Relaxed structures: Ta2TiC3

In Ta2TiC3, one C atom in 12 (next to 6 Ta) was replaced by B, S or Ge. All runs used one cell of 24 atoms, in which the atoms and the lattice relaxed.

B substituting for C (next to 6 Ta) in Ta2TiC3 (P-3m1), 1 in 12, relaxed in PBEsol (Quantum ESPRESSO):
{"group": "P-3m1", "cell": {"a": 6.235, "c": 7.619}, "sites": [["B", "1b", 0, 0, 0.5], ["C", "2d", "1/3", "2/3", 0.1611], ["C", "3f", 0, 0.5, 0.5], ["C", "6i", 0.1669, 0.3339, 0.8375], ["Ta", "2d", "1/3", "2/3", 0.671], ["Ta", "6i", 0.1677, 0.3355, 0.3276], ["Ti", "1a", 0, 0, 0], ["Ti", "3e", 0, 0.5, 0]]}

S substituting for C (next to 6 Ta) in Ta2TiC3 (P-3m1), 1 in 12, relaxed in PBEsol (Quantum ESPRESSO):
{"group": "P-3m1", "cell": {"a": 6.308, "c": 7.67}, "sites": [["C", "2d", "1/3", "2/3", 0.1462], ["C", "3f", 0, 0.5, 0.5], ["C", "6i", 0.1657, 0.3313, 0.835], ["S", "1b", 0, 0, 0.5], ["Ta", "2d", "1/3", "2/3", 0.6654], ["Ta", "6i", 0.179, 0.3579, 0.3142], ["Ti", "1a", 0, 0, 0], ["Ti", "3e", 0, 0.5, 0]]}

Ge substituting for C (next to 6 Ta) in Ta2TiC3 (P-3m1), 1 in 12, relaxed in PBEsol (Quantum ESPRESSO):
{"group": "P-3m1", "cell": {"a": 6.326, "c": 7.718}, "sites": [["C", "2d", "1/3", "2/3", 0.1499], ["C", "3f", 0, 0.5, 0.5], ["C", "6i", 0.1667, 0.3334, 0.8369], ["Ge", "1b", 0, 0, 0.5], ["Ta", "2d", "1/3", "2/3", 0.666], ["Ta", "6i", 0.1766, 0.3532, 0.3102], ["Ti", "1a", 0, 0, 0], ["Ti", "3e", 0, 0.5, 0]]}
